TiCrS4 (P-6m2)

TiCrS4 was modelled from MoCrS4 (P-6m2; itself made from MoS2 by substitution) by replacing Mo by Ti.

rVV10: plane-wave DFT (our DFT code), gave the structure
HSE06: hybrid DFT (our DFT code), at the rVV10 geometry

Computing times, on virtual CPUs of a shared Intel Xeon (Granite Rapids) server
Method | k-points | One run
rVV10 (our DFT code) | 15×15×3 | 68 s on 1 CPU
r2SCAN+rVV10 (VASP) | 15×15×3 | not given
HSE06 (our DFT code) | 8×8×2 | 4.2 min on 1 CPU
One run is the wall time to compute the 6-atom cell from scratch, at fixed geometry with those k-points, plus any analysis of its bands, orbitals and charges, which differs between methods.

The properties listed below are for a state without spin. A further run found that under rVV10 a magnetic state lies lower, so the missing moment comes from the set-up and isn't that functional's prediction. The formation energy's elemental references include the S8 molecule. The geometry comes from the rVV10 functional, which tends to make lattice constants too large, by up to about 3%.

{"space_group": "P-6m2 (No. 187)", "abc_angstrom": [3.228, 3.228, 12.08], "angles": [90, 90, 120], "sites": [["S", "2i", 0.6667, 0.3333, 0.3719], ["S", "2h", 0.3333, 0.6667, 0.1192], ["Cr", "1e", 0.6667, 0.3333, 0], ["Ti", "1d", 0.3333, 0.6667, 0.5]]}

Ti has 6 S at 2.42 Å; Cr has 6 S at 2.36 Å.

Property | Method and value
Band gap (eV) | rVV10 gives 0.00, HSE06 gives 0.35
Formation energy (eV/atom) | rVV10 gives −0.976
Volume per atom (Å³) | rVV10 gives 18.17

It has no band gap in rVV10.